NaLiSn2Cl6 (R3)

The starting structure is a calculated one from the Alexandria database (agm004958469).

Method
PBEsol: plane-wave DFT (VASP), gave the structure
HSE06: hybrid DFT (VASP), at the PBEsol geometry
MACE-MPA-0: machine-learned potential, relaxed for itself

Computing times, on virtual CPUs of a shared AMD EPYC server
Method | k-points | One run
PBEsol (VASP) | 4×4×4 | not given
r2SCAN (GPAW) | 4×4×4 | 5.2 min on 8 CPUs
DD-RSH-CAM (VASP) | 3×3×3 | not given
HSE06 (VASP) | 3×3×3 | not given
MACE-MPA-0 | n/a | under 1 s on 1 CPU
One run is the wall time to compute the 10-atom cell from scratch, at fixed geometry with those k-points, plus any analysis of its bands, orbitals and charges, which differs between methods. One run of DD-RSH-CAM (VASP) leaves out the run for its permittivity. Semilocal runs correct the energies, forces and stresses of HSE06 (VASP) for a coarse k-mesh, and a single run's time leaves them out.

The HSE06 k-mesh is coarse, which can put its gap about 0.05 eV off.

Properties
Band gap (eV): PBEsol gives 3.10, HSE06 gives 4.02
Formation energy (eV/atom): PBEsol gives −1.356, MACE-MPA-0 gives −1.446
Volume per atom (Å³): PBEsol gives 26.06, MACE-MPA-0 gives 28.81
Mean static permittivity: PBEsol gives 17.1
Bulk modulus (GPa): PBEsol gives 16, MACE-MPA-0 gives 7
Harmonic-mean electron mass (m_e): PBEsol gives 1.171, HSE06 gives 1.156

In PBEsol the gap is indirect; the valence edge is mainly Cl p and Sn s; the conduction edge is mainly Sn p.

Stability
At 0 K, PBEsol finds no imaginary vibration at the zone centre.

Structure
The crystal is trigonal (R3). Its primitive cell in fractional coordinates:
a, b, c = 7.316, 7.316, 7.316 Å; α, β, γ = 57.45°, 57.45°, 57.45°
Li 0.4986 0.4986 0.4986
Na 0.0021 0.0021 0.0021
Cl 0.6297 0.8457 0.22
Cl 0.8457 0.22 0.6297
Cl 0.22 0.6297 0.8457
Cl 0.3708 0.1386 0.6984
Cl 0.1386 0.6984 0.3708
Cl 0.6984 0.3708 0.1386
Sn 0.8058 0.8058 0.8058
Sn 0.3045 0.3045 0.3045

Na has 6 Cl at 2.70 to 2.83 Å; Li has 6 Cl at 2.54 to 2.64 Å; Sn has 6 Cl at 2.67 to 3.06 Å.